Monoclinic Ba3Pb3Nb4S16 from first principles

This crystal was modelled from Ba3Pb3V4S16 (C2/m; itself made from Ba3V2O8 by substitution) by replacing V by Nb.

Method
GPAW relaxed the cell in PBEsol, with GPAW's PBE PAW data sets, plane waves to 550 eV, Gaussian smearing of 0.02 eV. A copy was also relaxed with the machine-learned potential PET-OMat-S.

Computing times, on virtual CPUs of a shared server
Method | k-points | One run
PBEsol (GPAW) | 3×3×2 | 6.5 min on 8 CPUs
PET-OMat-S | n/a | under 1 s on 1 CPU
One run is the wall time to compute the 26-atom cell from scratch, at fixed geometry with those k-points, plus any analysis of its bands, orbitals and charges, which differs between methods.

A machine-learned potential finds that this structure, once disturbed, distorts and gains at least 37 meV per atom. Spin-orbit coupling is left out of the properties listed below, though the crystal holds Pb. The formation energy's elemental references include the S8 molecule.

Properties
Method | Band gap (eV) | Formation energy (eV/atom) | Volume per atom (Å³) | Harmonic-mean electron mass (m_e)
PBEsol | 1.44 | −1.048 | 27.22 | 0.826
PET-OMat-S | n/a | −1.043 | 30.05 | n/a

In PBEsol the gap is indirect; the valence edge is mainly S p; the conduction edge is mainly Nb d.

Stability
At 0 K, PET-OMat-S finds it unstable, with imaginary vibration at the zone centre (down to 40i cm⁻¹).

Structure
data_Ba3Pb3Nb4S16
_symmetry_space_group_name_H-M 'C2/m'
_symmetry_Int_Tables_number 12
_cell_length_a 17.711
_cell_length_b 6.811
_cell_length_c 12.329
_cell_angle_alpha 90
_cell_angle_beta 107.87
_cell_angle_gamma 90
loop_
_atom_site_label
_atom_site_fract_x
_atom_site_fract_y
_atom_site_fract_z
S1 0.0159 0 0.375
S2 0.4615 0 0.2015
S3 0.3318 0.2367 0.3455
S4 0.8554 0 0.0908
S5 0.1315 0.233 0.1438
S6 0.3426 0 0.59
Nb1 0.1138 0 0.7177
Nb2 0.5916 0 0.2204
Ba1 0.1848 0 0.3849
Ba2 0 0.5 0.5
Pb1 0.2965 0 0.1488
Pb2 0 0 0